Relaxed structures: V5Se8

One point defect at a time was put into V5Se8: Se-on-V antisite (site 1 of 3); Se-on-V antisite (site 2 of 3). The perfect cell has 26 atoms. Its lattice was held, and the atoms relaxed.

V5Se8 (C2/m), spin-polarized, relaxed in PBEsol:
{"group": "C2/m", "cell": {"a": 11.673, "b": 6.864, "c": 8.153, "beta": 134.24}, "sites": [["Se", "4i", 0.0151, 0, 0.7075], ["Se", "4i", 0.0671, 0.5, 0.7989], ["Se", "8j", 0.2088, 0.2554, 0.2427], ["V", "2a", 0, 0, 0], ["V", "4h", 0, 0.3023, 0.5], ["V", "4i", 0.2196, 0.5, 0.4936]]}

V5Se8 (C2/m), spin-polarized, relaxed in r2SCAN (doubtful):
{"group": "C2/m", "cell": {"a": 11.83, "b": 7.286, "c": 8.411, "beta": 133.39}, "sites": [["Se", "4i", 0.0109, 0, 0.3171], ["Se", "4i", 0.0639, 0.5, 0.3447], ["Se", "8j", 0.2095, 0.2473, 0.1675], ["V", "2a", 0, 0, 0], ["V", "4h", 0, 0.2844, 0.5], ["V", "4i", 0.2166, 0.5, 0.9556]]}

A neutral Se-on-V antisite (site 1 of 3) in V5Se8 (C2/m), 26-atom cell, spin-polarized, relaxed in PBEsol:
26
Lattice="0 6.8636 0 -5.6716 0 5.8565 6.0135 0 5.8115" pbc="T T T"
Se -1.096 3.419 1.936
Se -1.828 6.82 1.921
Se 1.218 0.024 3.805
Se 1.828 3.48 3.953
Se -1.125 1.685 4.727
Se 4.491 1.805 4.787
Se -1.286 5.167 4.817
Se 4.259 5.08 4.884
V 2.838 0.184 5.528
V -2.755 3.264 5.452
V 0.168 3.483 5.829
V -2.501 0.184 6.131
V 3.092 3.264 6.206
Se -3.922 5.08 6.775
Se 1.623 5.167 6.841
Se 1.462 1.685 6.931
Se -4.154 1.805 6.871
Se -1.491 3.48 7.706
Se -0.881 0.024 7.854
V 3.175 2.071 8.735
V 3.175 4.714 8.735
V -2.667 1.38 8.758
V -2.667 5.584 8.758
Se 1.433 3.419 9.722
Se 2.165 6.82 9.738
Se 0.339 6.686 11.663

A neutral Se-on-V antisite (site 2 of 3) in V5Se8 (C2/m), 26-atom cell, spin-polarized, relaxed in PBEsol (doubtful):
26
Lattice="0 6.8636 0 -5.6716 0 5.8565 6.0135 0 5.8115" pbc="T T T"
V -0.014 6.769 0.035
Se -1.684 6.79 1.913
Se -1.161 3.351 1.987
V -2.877 1.958 2.988
Se 2.945 5.849 3.269
Se 1.065 0.289 4.008
Se 1.77 3.381 3.995
Se -1.199 1.755 4.745
Se 4.634 1.705 4.776
Se -1.373 5.151 4.816
Se 4.677 4.983 5.064
V 2.994 0.115 5.572
V -2.819 3.274 5.688
V 0.171 3.497 5.84
V -2.72 0.251 5.85
V 3.151 3.223 6.097
Se 1.711 5.14 6.802
Se -4.087 5.182 6.783
Se 1.535 1.646 6.911
Se -4.312 1.734 6.898
Se -0.968 0.128 7.53
Se -1.383 3.411 7.733
V -2.667 1.446 8.75
V 3.141 4.706 8.761
Se 1.859 6.775 9.69
Se 1.46 3.385 9.773
